Relaxed structures: RuS

One point defect at a time was put into a sheet of RuS: S vacancy; Ru vacancy. The perfect cell has 36 atoms. Its lattice was held, and the atoms relaxed.

A sheet of RuS, relaxed in r2SCAN:
36
Lattice="11.5799 0 0 0 11.5799 0 0 0 15.4997" pbc="T T F"
S 0 1.93 6.513
S 3.86 1.93 6.513
S 7.72 1.93 6.513
S 0 5.79 6.513
S 3.86 5.79 6.513
S 7.72 5.79 6.513
S 0 9.65 6.513
S 3.86 9.65 6.513
S 7.72 9.65 6.513
Ru 0 0 7.75
Ru 3.86 0 7.75
Ru 7.72 0 7.75
Ru 1.93 1.93 7.75
Ru 5.79 1.93 7.75
Ru 9.65 1.93 7.75
Ru 0 3.86 7.75
Ru 3.86 3.86 7.75
Ru 7.72 3.86 7.75
Ru 1.93 5.79 7.75
Ru 5.79 5.79 7.75
Ru 9.65 5.79 7.75
Ru 0 7.72 7.75
Ru 3.86 7.72 7.75
Ru 7.72 7.72 7.75
Ru 1.93 9.65 7.75
Ru 5.79 9.65 7.75
Ru 9.65 9.65 7.75
S 1.93 0 8.986
S 5.79 0 8.986
S 9.65 0 8.986
S 1.93 3.86 8.986
S 5.79 3.86 8.986
S 9.65 3.86 8.986
S 1.93 7.72 8.986
S 5.79 7.72 8.986
S 9.65 7.72 8.986

A sheet of RuS, relaxed in PBEsol:
36
Lattice="11.5232 0 0 0 11.5232 0 0 0 15.4997" pbc="T T F"
S 0 1.921 6.514
S 3.841 1.921 6.514
S 7.682 1.921 6.514
S 0 5.762 6.514
S 3.841 5.762 6.514
S 7.682 5.762 6.514
S 0 9.603 6.514
S 3.841 9.603 6.514
S 7.682 9.603 6.514
Ru 0 0 7.75
Ru 3.841 0 7.75
Ru 7.682 0 7.75
Ru 1.921 1.921 7.75
Ru 5.762 1.921 7.75
Ru 9.603 1.921 7.75
Ru 0 3.841 7.75
Ru 3.841 3.841 7.75
Ru 7.682 3.841 7.75
Ru 1.921 5.762 7.75
Ru 5.762 5.762 7.75
Ru 9.603 5.762 7.75
Ru 0 7.682 7.75
Ru 3.841 7.682 7.75
Ru 7.682 7.682 7.75
Ru 1.921 9.603 7.75
Ru 5.762 9.603 7.75
Ru 9.603 9.603 7.75
S 1.921 0 8.986
S 5.762 0 8.986
S 9.603 0 8.986
S 1.921 3.841 8.986
S 5.762 3.841 8.986
S 9.603 3.841 8.986
S 1.921 7.682 8.986
S 5.762 7.682 8.986
S 9.603 7.682 8.986

A sheet of RuS, relaxed in r2SCAN+SOC:
36
Lattice="11.5841 0 0 0 11.5841 0 0 0 15.4997" pbc="T T F"
S 0 1.931 6.513
S 3.861 1.931 6.513
S 7.723 1.931 6.513
S 0 5.792 6.513
S 3.861 5.792 6.513
S 7.723 5.792 6.513
S 0 9.653 6.513
S 3.861 9.653 6.513
S 7.723 9.653 6.513
Ru 0 0 7.75
Ru 3.861 0 7.75
Ru 7.723 0 7.75
Ru 1.931 1.931 7.75
Ru 5.792 1.931 7.75
Ru 9.653 1.931 7.75
Ru 0 3.861 7.75
Ru 3.861 3.861 7.75
Ru 7.723 3.861 7.75
Ru 1.931 5.792 7.75
Ru 5.792 5.792 7.75
Ru 9.653 5.792 7.75
Ru 0 7.723 7.75
Ru 3.861 7.723 7.75
Ru 7.723 7.723 7.75
Ru 1.931 9.653 7.75
Ru 5.792 9.653 7.75
Ru 9.653 9.653 7.75
S 1.931 0 8.986
S 5.792 0 8.986
S 9.653 0 8.986
S 1.931 3.861 8.986
S 5.792 3.861 8.986
S 9.653 3.861 8.986
S 1.931 7.723 8.986
S 5.792 7.723 8.986
S 9.653 7.723 8.986

A neutral S vacancy in a sheet of RuS, 36-atom cell, relaxed in r2SCAN:
35
Lattice="11.5799 0 0 0 11.5799 0 0 0 15.4997" pbc="T T F"
S 0.039 1.891 6.514
S 3.821 1.891 6.514
S 7.72 1.901 6.518
S 0.029 5.79 6.518
S 3.831 5.79 6.518
S 7.72 5.79 6.517
S 0.039 9.689 6.514
S 3.821 9.689 6.514
S 7.72 9.679 6.518
Ru 7.72 3.851 7.73
Ru 5.781 5.79 7.73
Ru 9.658 5.79 7.73
Ru 7.72 7.728 7.73
Ru 0.017 0 7.753
Ru 3.843 0 7.753
Ru 7.72 0 7.783
Ru 1.93 1.913 7.753
Ru 5.783 1.922 7.752
Ru 9.657 1.922 7.752
Ru 0.008 3.853 7.752
Ru 3.852 3.853 7.752
Ru 1.93 5.79 7.783
Ru 0.008 7.727 7.752
Ru 3.852 7.727 7.752
Ru 1.93 9.667 7.753
Ru 5.783 9.658 7.752
Ru 9.657 9.658 7.752
S 5.745 0 8.996
S 9.695 0 8.996
S 1.93 3.815 8.996
S 5.784 3.854 8.966
S 9.656 3.854 8.966
S 5.784 7.726 8.966
S 9.656 7.726 8.966
S 1.93 7.765 8.996

A neutral S vacancy in a sheet of RuS, 36-atom cell, relaxed in PBEsol:
35
Lattice="11.5232 0 0 0 11.5232 0 0 0 15.4997" pbc="T T F"
S 0.035 1.886 6.511
S 3.806 1.886 6.511
S 7.682 1.89 6.519
S 0.03 5.762 6.519
S 3.811 5.762 6.519
S 7.682 5.762 6.515
S 0.035 9.637 6.511
S 3.806 9.637 6.511
S 7.682 9.633 6.519
Ru 7.682 3.832 7.731
Ru 5.753 5.762 7.731
Ru 9.611 5.762 7.731
Ru 7.682 7.691 7.731
Ru 0.024 0 7.752
Ru 3.817 0 7.752
Ru 7.682 0 7.788
Ru 1.921 1.897 7.752
Ru 5.752 1.911 7.751
Ru 9.612 1.911 7.751
Ru 0.01 3.831 7.751
Ru 3.831 3.831 7.751
Ru 1.921 5.762 7.788
Ru 0.01 7.692 7.751
Ru 3.831 7.692 7.751
Ru 1.921 9.627 7.752
Ru 5.752 9.612 7.751
Ru 9.612 9.612 7.751
S 5.715 0 8.996
S 9.65 0 8.996
S 1.921 3.794 8.996
S 5.756 3.836 8.968
S 9.608 3.836 8.968
S 1.921 7.729 8.996
S 5.756 7.687 8.968
S 9.608 7.687 8.968

A neutral S vacancy in a sheet of RuS, 36-atom cell, relaxed in r2SCAN+SOC:
35
Lattice="11.5841 0 0 0 11.5841 0 0 0 15.4997" pbc="T T F"
S 0.037 1.894 6.514
S 3.824 1.894 6.514
S 7.723 1.901 6.52
S 0.029 5.792 6.52
S 3.832 5.792 6.52
S 7.723 5.792 6.517
S 0.037 9.69 6.514
S 3.824 9.69 6.514
S 7.723 9.683 6.52
Ru 0.015 0 7.749
Ru 3.846 0 7.749
Ru 1.931 1.915 7.749
Ru 7.723 3.853 7.731
Ru 5.784 5.792 7.731
Ru 9.662 5.792 7.731
Ru 7.723 7.731 7.731
Ru 1.931 9.669 7.749
Ru 7.723 0 7.785
Ru 5.785 1.923 7.753
Ru 9.66 1.923 7.753
Ru 0.008 3.855 7.753
Ru 3.854 3.855 7.753
Ru 1.931 5.792 7.785
Ru 0.008 7.729 7.753
Ru 3.854 7.729 7.753
Ru 5.785 9.661 7.753
Ru 9.66 9.661 7.753
S 5.747 0 8.995
S 9.699 0 8.995
S 1.931 3.816 8.995
S 5.786 3.856 8.966
S 9.659 3.856 8.966
S 5.786 7.728 8.966
S 9.659 7.728 8.966
S 1.931 7.768 8.995

A neutral Ru vacancy in a sheet of RuS, 36-atom cell, relaxed in r2SCAN:
35
Lattice="11.5799 0 0 0 11.5799 0 0 0 15.4997" pbc="T T F"
S 0 1.947 6.514
S 3.848 1.908 6.514
S 7.732 1.908 6.514
S 0 5.79 6.498
S 3.837 5.79 6.527
S 7.743 5.79 6.527
S 0 9.633 6.514
S 3.848 9.672 6.514
S 7.732 9.672 6.514
Ru 1.881 1.881 7.75
Ru 5.79 1.914 7.733
Ru 9.699 1.881 7.75
Ru 0 3.836 7.707
Ru 3.838 3.838 7.75
Ru 7.741 3.838 7.75
Ru 5.79 5.79 7.75
Ru 0 7.744 7.707
Ru 3.838 7.741 7.75
Ru 7.741 7.741 7.75
Ru 1.881 9.699 7.75
Ru 5.79 9.666 7.733
Ru 9.699 9.699 7.75
Ru 3.836 0 7.792
Ru 7.744 0 7.792
Ru 1.914 5.79 7.767
Ru 9.666 5.79 7.767
S 1.947 0 8.986
S 5.79 0 9.002
S 9.633 0 8.986
S 1.908 3.848 8.986
S 5.79 3.837 8.973
S 9.672 3.848 8.986
S 1.908 7.732 8.986
S 5.79 7.743 8.973
S 9.672 7.732 8.986

A neutral Ru vacancy in a sheet of RuS, 36-atom cell, relaxed in PBEsol:
35
Lattice="11.5232 0 0 0 11.5232 0 0 0 15.4997" pbc="T T F"
S 0 1.933 6.516
S 3.829 1.899 6.515
S 7.694 1.899 6.515
S 0 5.762 6.498
S 3.819 5.762 6.527
S 7.704 5.762 6.527
S 0 9.59 6.516
S 3.829 9.624 6.515
S 7.694 9.624 6.515
Ru 1.874 1.874 7.75
Ru 5.762 1.904 7.733
Ru 9.649 1.874 7.75
Ru 0 3.817 7.705
Ru 3.82 3.82 7.75
Ru 7.703 3.82 7.75
Ru 5.762 5.762 7.75
Ru 0 7.707 7.705
Ru 3.82 7.703 7.75
Ru 7.703 7.703 7.75
Ru 1.874 9.649 7.75
Ru 5.762 9.619 7.733
Ru 9.649 9.649 7.75
Ru 3.817 0 7.795
Ru 7.707 0 7.795
Ru 1.904 5.762 7.767
Ru 9.619 5.762 7.767
S 1.933 0 8.983
S 5.762 0 9.002
S 9.59 0 8.983
S 1.899 3.829 8.985
S 5.762 3.819 8.972
S 9.624 3.829 8.985
S 1.899 7.694 8.985
S 5.762 7.704 8.972
S 9.624 7.694 8.985

A neutral Ru vacancy in a sheet of RuS, 36-atom cell, relaxed in r2SCAN+SOC:
35
Lattice="11.5841 0 0 0 11.5841 0 0 0 15.4997" pbc="T T F"
S 0 1.948 6.515
S 3.85 1.91 6.513
S 7.735 1.91 6.513
S 0 5.792 6.499
S 3.839 5.792 6.527
S 7.746 5.792 6.527
S 0 9.636 6.515
S 3.85 9.674 6.513
S 7.735 9.674 6.513
Ru 1.883 1.883 7.75
Ru 5.792 1.915 7.732
Ru 9.701 1.883 7.75
Ru 0 3.837 7.709
Ru 3.84 3.84 7.75
Ru 7.744 3.84 7.75
Ru 5.792 5.792 7.75
Ru 0 7.747 7.709
Ru 3.84 7.744 7.75
Ru 7.744 7.744 7.75
Ru 1.883 9.701 7.75
Ru 5.792 9.67 7.732
Ru 9.701 9.701 7.75
Ru 3.837 0 7.791
Ru 7.747 0 7.791
Ru 1.915 5.792 7.768
Ru 9.67 5.792 7.768
S 1.948 0 8.984
S 5.792 0 9
S 9.636 0 8.984
S 1.91 3.85 8.987
S 5.792 3.839 8.973
S 9.674 3.85 8.987
S 1.91 7.735 8.987
S 5.792 7.746 8.973
S 9.674 7.735 8.987
